Relaxed structures: CaCl2

Superlattices of CaCl2 and PbCl2 were built with (111) interfaces. Each has n planes of Ca and then n of Pb, and n was varied. Each stands free: its atoms and lattice relaxed, so the two kinds of layer share one in-plane lattice. The two pure crystals are given unstrained, in the same structure.

CaPbCl4 (R-3m), 2 + 2 superlattice, relaxed in PBEsol (VASP):
{"group": "R-3m", "cell": {"a": 4.803, "c": 46.793}, "sites": [["Ca", "6c", 0, 0, 0.3728], ["Cl", "6c", 0, 0, 0.0588], ["Cl", "6c", 0, 0, 0.1881], ["Cl", "6c", 0, 0, 0.3129], ["Cl", "6c", 0, 0, 0.4334], ["Pb", "6c", 0, 0, 0.1226]]}
